Relaxed structures: BaLaCuS2Se

Biaxial strain was applied to BaLaCuS2Se in the (100) plane. Positive strain is tensile. Indices refer to the conventional cell of the ordered crystal (Cmcm). The atoms and the rest of the lattice relaxed, so that the only stress is the imposed one.

BaLaCuS2Se (Cmcm), relaxed in PBEsol (Quantum ESPRESSO):
{"group": "Cmcm", "cell": {"a": 4.132, "b": 13.568, "c": 10.979}, "sites": [["Ba", "4c", 0, 0.2429, 0.75], ["Cu", "4c", 0, 0.4703, 0.25], ["La", "4a", 0, 0, 0], ["S", "8f", 0, 0.3695, 0.0804], ["Se", "4c", 0, 0.0763, 0.25]]}

BaLaCuS2Se (Cmcm), -1.5% biaxial strain in the (100) plane, relaxed in r2SCAN (VASP):
{"group": "Cmcm", "cell": {"a": 4.22, "b": 13.566, "c": 10.949}, "sites": [["Ba", "4c", 0, 0.2443, 0.75], ["Cu", "4c", 0, 0.4681, 0.25], ["La", "4a", 0, 0, 0], ["S", "8f", 0, 0.3685, 0.0779], ["Se", "4c", 0, 0.0757, 0.25]]}

BaLaCuS2Se (Cmcm), -1.5% biaxial strain in the (100) plane, relaxed in PBEsol (Quantum ESPRESSO):
{"group": "Cmcm", "cell": {"a": 4.164, "b": 13.365, "c": 10.814}, "sites": [["Ba", "4c", 0, 0.244, 0.75], ["Cu", "4c", 0, 0.4696, 0.25], ["La", "4a", 0, 0, 0], ["S", "8f", 0, 0.3677, 0.078], ["Se", "4c", 0, 0.0766, 0.25]]}

BaLaCuS2Se (Cmcm), +1.5% biaxial strain in the (100) plane, relaxed in r2SCAN (VASP):
{"group": "Cmcm", "cell": {"a": 4.16, "b": 13.979, "c": 11.283}, "sites": [["Ba", "4c", 0, 0.2414, 0.75], ["Cu", "4c", 0, 0.4707, 0.25], ["La", "4a", 0, 0, 0], ["S", "8f", 0, 0.3725, 0.0827], ["Se", "4c", 0, 0.0762, 0.25]]}

BaLaCuS2Se (Cmcm), +1.5% biaxial strain in the (100) plane, relaxed in PBEsol (Quantum ESPRESSO):
{"group": "Cmcm", "cell": {"a": 4.103, "b": 13.772, "c": 11.143}, "sites": [["Ba", "4c", 0, 0.2413, 0.75], ["Cu", "4c", 0, 0.4715, 0.25], ["La", "4a", 0, 0, 0], ["S", "8f", 0, 0.3715, 0.0829], ["Se", "4c", 0, 0.0765, 0.25]]}

BaLaCuS2Se (Cmcm), +3% biaxial strain in the (100) plane, relaxed in r2SCAN (VASP):
{"group": "Cmcm", "cell": {"a": 4.135, "b": 14.186, "c": 11.449}, "sites": [["Ba", "4c", 0, 0.2394, 0.75], ["Cu", "4c", 0, 0.4725, 0.25], ["La", "4a", 0, 0, 0], ["S", "8f", 0, 0.3748, 0.0852], ["Se", "4c", 0, 0.0771, 0.25]]}

BaLaCuS2Se (Cmcm), +3% biaxial strain in the (100) plane, relaxed in PBEsol (Quantum ESPRESSO):
{"group": "Cmcm", "cell": {"a": 4.078, "b": 13.976, "c": 11.308}, "sites": [["Ba", "4c", 0, 0.2393, 0.75], ["Cu", "4c", 0, 0.4731, 0.25], ["La", "4a", 0, 0, 0], ["S", "8f", 0, 0.3739, 0.0855], ["Se", "4c", 0, 0.0773, 0.25]]}

BaLaCuS2Se (Cmcm), +3% biaxial strain in the (100) plane, other dimensions held, relaxed in r2SCAN (VASP):
{"group": "Cmcm", "cell": {"a": 4.188, "b": 14.186, "c": 11.449}, "sites": [["Ba", "4c", 0, 0.2386, 0.75], ["Cu", "4c", 0, 0.4736, 0.25], ["La", "4a", 0, 0, 0], ["S", "8f", 0, 0.376, 0.0853], ["Se", "4c", 0, 0.0778, 0.25]]}

BaLaCuS2Se (Cmcm), +3% biaxial strain in the (100) plane, other dimensions held, relaxed in PBEsol (Quantum ESPRESSO):
{"group": "Cmcm", "cell": {"a": 4.132, "b": 13.976, "c": 11.308}, "sites": [["Ba", "4c", 0, 0.2384, 0.75], ["Cu", "4c", 0, 0.4746, 0.25], ["La", "4a", 0, 0, 0], ["S", "8f", 0, 0.3752, 0.0857], ["Se", "4c", 0, 0.0781, 0.25]]}
